Computed properties of K2CuFeH6 (P4/mmm)

K2CuFeH6 was built from K2CuFeF6 (P4/mmm; itself made from TlNiF3 by substitution) by replacing F by H.

The geometry is from PBE (Quantum ESPRESSO, 45 Ry cutoff) under symmetry constraints.

Computing times, on virtual CPUs of a shared server
Method | k-points | One run
PBE (Quantum ESPRESSO) | 9×9×4 | 1.7 min on 8 CPUs
One run is the wall time to compute the 10-atom cell from scratch, at fixed geometry with those k-points, plus any analysis of its bands, orbitals and charges, which differs between methods.

The density of states is a broadened average over interpolated bands, and can be 20% or more from the value at the Fermi level itself. Bulk K2CuFeH6 was computed with parallel spins. At its relaxed geometry under PBE, one antiparallel start ends about 240 meV per magnetic atom higher, and no other order was tried.

The crystal is tetragonal (P4/mmm). Its primitive cell in extended XYZ format, in Å:
10
Lattice="0 0 3.5131 -3.5131 0 0 0 -9.1526 0" pbc="T T T"
H 0 -2.955 0
H 0 0 1.757
H -1.757 0 0
H 0 -6.197 0
H 0 -4.576 1.757
H -1.757 -4.576 0
K -1.757 -2.307 1.757
K -1.757 -6.846 1.757
Fe 0 -4.576 0
Cu 0 0 0

In PBE it is unstable against its elements.

Formation energy (eV/atom): PBE gives 0.030
Spin moment per atom (μB): PBE gives 0.20
Volume per atom (Å³): PBE gives 11.30
Density of states at E_F (states/eV per atom): PBE gives 0.45

It has no band gap in PBE, and the states at the Fermi level are mainly Fe d.